Crystal record: Tb3IrNi2Ga8 (Immm)

The starting structure is that of Dy3Ir3Ga8 (Immm), with Dy replaced by Tb, and the Ir on one of its sites replaced by Ni.

VASP relaxed the atoms and the lattice in PBE, with PBE PAW potentials (Ni_pv, Ga_d, Tb_3, Ir), a 520 eV cutoff, Gaussian smearing of 0.1 eV and 7×7×7 k-points along the computed cell's own vectors. The spins are collinear and spin–orbit coupling is left out, so no moment has an orbital part. An atom's moment is the part within a sphere round it, so the atoms' moments needn't add up to the cell's.

Computing times, on virtual CPUs of a shared Intel Xeon server
Method | k-points | Work | Runs | Total CPU time
PBE (VASP) | 7×7×7 | 1 cell of 14 atoms, relaxed | 7 | 17 h
A total includes any relaxation, mostly from another method's geometry, and further runs for band edges, spin states, other properties or references, whose cells and meshes can differ.

The 4f electrons of Tb are frozen in the core, as in Tb³⁺, so no computed moment includes theirs. By Hund's rules the free ion has 9 μB, from spin and orbit together, and a crystal's field can lower that. The PBE formation energy is against the pure elements, each relaxed by the same method, and has no fitted corrections. In a test on known compounds, such values lay typically 0.05 eV per atom from measured enthalpies, and over 0.18 in one case of ten. It doesn't show whether the crystal is stable against other compounds.

The crystal is orthorhombic (Immm). Its 14-atom cell in JSON:
{"lattice_angstrom": [[4.1586, 0.0, 0.0], [-2.0793, 4.923, 6.0351], [2.0793, -4.923, 6.0351]], "species": ["Ni", "Ni", "Ga", "Ga", "Ga", "Ga", "Ga", "Ga", "Ga", "Ga", "Tb", "Tb", "Tb", "Ir"], "fractional": [[0.7871, 0.7871, 0.2129], [0.2129, 0.2129, 0.7871], [0.7173, 0.0948, 0.6601], [0.2827, 0.9052, 0.3399], [0.2827, 0.6601, 0.0948], [0.7173, 0.3399, 0.9052], [0.6317, 0.7949, 0.5314], [0.3683, 0.2051, 0.4686], [0.3683, 0.5314, 0.7949], [0.6317, 0.4686, 0.2051], [0.0, 0.5, 0.5], [0.0, 0.174, 0.174], [0.0, 0.826, 0.826], [0.5, 0.0, 0.0]]}

Spin moments in μB, without the 4f electrons of Tb, in the same order of atoms:
PBE: 0.00 0.00 0.00 0.00 0.00 0.00 0.00 0.00 0.00 0.00 0.00 0.00 0.00 0.00

Net spin moment of the 14-atom cell, without the 4f electrons of Tb: PBE gives 0.00 μB
Formation energy: PBE gives −0.617 eV/atom
Volume: PBE gives 17.65 Å³ per atom

In PBE the state given has no atom with a moment of 0.1 μB or more, and no gap or one of under 0.1 eV. Its spins started with sizes of 1.5 μB on Ni. The crystal was first relaxed from a start with parallel spins, and two other patterns of signs were then tried at that geometry. Both ended with much the same moments as the first. An order that wasn't tried may lie lower. The relaxation kept the symmetry of the atoms and their starting spins. Any distortions of under 0.02 Å were then averaged out.